Relaxed structures: Fe4PdPtB4

In Fe4PdPtB4, the spins of the Fe atoms were started parallel, alternating in sign from one plane of Fe to the next, or absent. The atoms, the lattice and the sizes of the moments relaxed in each state.

Fe4PdPtB4 (P4/m), spins ferromagnetic, relaxed in PBEsol (our DFT code):
{"group": "P4/m", "cell": {"a": 5.587, "c": 3.018}, "sites": [["B", "4k", 0.1134, 0.3855, 0.5], ["Fe", "4j", 0.1608, 0.6586, 0], ["Pd", "1d", 0.5, 0.5, 0.5], ["Pt", "1b", 0, 0, 0.5]]}

Fe4PdPtB4 (P4/m), spins ferromagnetic, relaxed in r2SCAN (VASP) (doubtful):
{"group": "P4/m", "cell": {"a": 5.615, "c": 3.133}, "sites": [["B", "4k", 0.1108, 0.3863, 0.5], ["Fe", "4j", 0.1676, 0.6645, 0], ["Pd", "1d", 0.5, 0.5, 0.5], ["Pt", "1b", 0, 0, 0.5]]}

Fe4PdPtB4 (P4/m), spins alternating (001) planes, relaxed in PBEsol (our DFT code):
{"group": "P4/m", "cell": {"a": 5.55, "c": 3.071}, "sites": [["B", "4k", 0.1139, 0.3849, 0.5], ["Fe", "4j", 0.1607, 0.6592, 0], ["Pd", "1d", 0.5, 0.5, 0.5], ["Pt", "1b", 0, 0, 0.5]]}

Fe4PdPtB4 (P4/m), spins alternating (001) planes, relaxed in r2SCAN (VASP):
{"group": "P4/m", "cell": {"a": 5.614, "c": 6.312}, "sites": [["B", "8l", 0.1126, 0.3851, 0.25], ["Fe", "4j", 0.1676, 0.6645, 0], ["Fe", "4k", 0.1677, 0.6645, 0.5], ["Pd", "2h", 0.5, 0.5, 0.25], ["Pt", "2g", 0, 0, 0.25]]}

Fe4PdPtB4 (P4/m), spins alternating (001) planes, relaxed in r2SCAN-L (VASP):
{"group": "P4/m", "cell": {"a": 5.646, "c": 6.194}, "sites": [["B", "8l", 0.1124, 0.3857, 0.25], ["Fe", "4j", 0.1635, 0.6606, 0], ["Fe", "4k", 0.1636, 0.6605, 0.5], ["Pd", "2h", 0.5, 0.5, 0.2499], ["Pt", "2g", 0, 0, 0.2501]]}

Fe4PdPtB4 (P4/m), no spin, relaxed in PBEsol (our DFT code):
{"group": "P4/m", "cell": {"a": 5.454, "c": 3.095}, "sites": [["B", "4k", 0.1133, 0.3857, 0.5], ["Fe", "4j", 0.1594, 0.6592, 0], ["Pd", "1d", 0.5, 0.5, 0.5], ["Pt", "1b", 0, 0, 0.5]]}

Fe4PdPtB4 (P4/m), no spin, relaxed in r2SCAN (VASP):
{"group": "P4/m", "cell": {"a": 5.505, "c": 3.076}, "sites": [["B", "4k", 0.1115, 0.3857, 0.5], ["Fe", "4j", 0.159, 0.6574, 0], ["Pd", "1d", 0.5, 0.5, 0.5], ["Pt", "1b", 0, 0, 0.5]]}

Fe4PdPtB4 (P4/m), no spin, relaxed in r2SCAN-L (VASP):
{"group": "P4/m", "cell": {"a": 5.53, "c": 3.087}, "sites": [["B", "4k", 0.1109, 0.3865, 0.5], ["Fe", "4j", 0.1592, 0.6565, 0], ["Pd", "1d", 0.5, 0.5, 0.5], ["Pt", "1b", 0, 0, 0.5]]}
